Computed properties of CaNi4Si2 (P42/mnm)

The starting structure is a calculated one from the Alexandria database (agm003456268).

How was it computed?
Structure relaxed by r2SCAN in the program VASP. Also run on that structure: the hybrid HSE06 (VASP). Relaxed separately: PBEsol (VASP) and the machine-learned potential MACE-MPA-0.

Computing times, on virtual CPUs of a shared AMD EPYC server
Method | k-points | One run
r2SCAN (VASP) | 5×5×9 | 2.4 min on 8 CPUs
PBEsol (VASP) | 5×5×9 | 2.7 min on 2 CPUs
SCAN+rVV10 (VASP) | 5×5×9 | 6.2 min on 4 CPUs
HSE06 (VASP) | 6×6×8 | 1.9 h on 16 CPUs
MACE-MPA-0 | n/a | 1 s on 1 CPU
One run is the wall time to compute the 14-atom cell from scratch, at fixed geometry with those k-points, plus any analysis of its bands, orbitals and charges, which differs between methods. HSE06 (VASP) takes its exact exchange from every second k-point along each axis.

The properties listed below are for a state with no moment on Ni. HSE06 tends to make a metal's bands too wide and its moments too large, so a GGA is often nearer to measurement. The density of states is a broadened average over interpolated bands, and can be 20% or more from the value at the Fermi level itself.

Where are the atoms?
The crystal is tetragonal (P42/mnm). Its primitive cell in POSCAR format:
CaNi4Si2
1.0
7.1659 0 0
0 7.1659 0
0 0 3.604
Si Ca Ni
4 2 8
Direct
0.2744 0.2744 0
0.7256 0.7256 0
0.2256 0.7744 0.5
0.7744 0.2256 0.5
0 0 0
0.5 0.5 0.5
0.1601 0.583 0
0.8399 0.417 0
0.917 0.6601 0.5
0.083 0.3399 0.5
0.6601 0.917 0.5
0.3399 0.083 0.5
0.417 0.8399 0
0.583 0.1601 0

What does the calculation predict?
Property | r2SCAN | HSE06 | PBEsol | MACE-MPA-0
Formation energy (eV/atom) | −0.513 | n/a | −0.576 | −0.526
Volume per atom (Å³) | 13.22 | n/a | 13.03 | 13.58
Bulk modulus (GPa) | n/a | n/a | 154 | 127
Density of states within 0.4 eV of E_F (states/eV per atom) | 0.54 | 0.38 | 0.57 | n/a
Shear modulus (GPa) | n/a | n/a | 71 | 60
Debye temperature from elasticity (K) | n/a | n/a | 486 | 450
Highest phonon at Γ (cm⁻¹) | n/a | n/a | 391 | 333

It has no band gap in r2SCAN, and the states at the Fermi level are mainly Ni d. It has none in HSE06 either.

What is known of its stability?
At 0 K, PBEsol finds no imaginary vibration at the zone centre.